Computed properties of Ti2Nb2C3 (R-3m)

This crystal was built from Zr2Mo2C3 (R-3m; itself made from Nb4C3 by substitution) by replacing Zr by Ti, then replacing Mo by Nb.

Structure relaxed by r2SCAN in our DFT code. Relaxed separately: the hybrid HSE06 (our DFT code), PBEsol (our DFT code) and the machine-learned potential PET-OMat-S.

Computing times, on virtual CPUs of a shared Intel Xeon server
Method | k-points | One run
r2SCAN (our DFT code) | 14×14×14 | 2.7 min on 1 CPU
r2SCAN (VASP) | 14×14×14 | not given
PBEsol (our DFT code) | 14×14×14 | 89 s on 1 CPU
HSE06 (our DFT code) | 11×11×11 | 38 s on 12 CPUs
PET-OMat-S | n/a | under 1 s on 1 CPU
PBEsol+DMFT (w2dynamics) | 12×12×12 | not given
One run is the wall time to compute the 7-atom cell from scratch, at fixed geometry with those k-points, plus any analysis of its bands, orbitals and charges, which differs between methods. DMFT's k-points and times are for primitive cells, which can have fewer atoms, and one run covers its bands and all the iterations of its loop.

The formation energy's elemental references include diamond-cubic C. HSE06 tends to make a metal's bands too wide and its moments too large, so a GGA is often nearer to measurement. The density of states is a broadened average over interpolated bands, and can be 20% or more from the value at the Fermi level itself.

The crystal is trigonal (R-3m). Its primitive cell in extended XYZ format, in Å:
7
Lattice="-3.1278 0 0 1.5639 -2.7088 0 1.5639 0.9029 9.9586" pbc="T T T"
C 0 0 7.316
C 0 0 0
C 0 -1.806 2.643
Ti 0 0 3.745
Ti 0 -1.806 6.214
Nb -1.564 -0.903 1.32
Nb 1.564 -0.903 8.639

Formation energy (eV/atom): r2SCAN gives −0.770, HSE06 gives −0.768, PBEsol gives −0.705, PET-OMat-S gives −0.643
Volume per atom (Å³): r2SCAN gives 12.05, HSE06 gives 11.83, PBEsol gives 11.78, PET-OMat-S gives 12.19
Bulk modulus (GPa): PBEsol gives 213, PET-OMat-S gives 209
Density of states at E_F (states/eV per atom): r2SCAN gives 0.55, HSE06 gives 0.32, PBEsol gives 0.61
Shear modulus (GPa): PBEsol gives 96, PET-OMat-S gives 91
Debye temperature from elasticity (K): PBEsol gives 567, PET-OMat-S gives 556
Highest phonon at Γ (cm⁻¹): PBEsol gives 673, PET-OMat-S gives 644

It has no band gap in r2SCAN, and the states at the Fermi level are mainly Ti d and Nb d. It has none in HSE06 either. Dynamical mean-field theory (PBEsol+DMFT in w2dynamics; U = 3 eV and J = 0.48 eV on Nb d; U = 3.7 eV and J = 0.57 eV on Ti d) describes the paramagnet at 600 K. Such results depend on U and J. The paramagnet is a Fermi liquid. It has a mass enhancement of 1.1 and no large unscreened d moment.

At 0 K, PBEsol finds no imaginary vibration at the zone centre.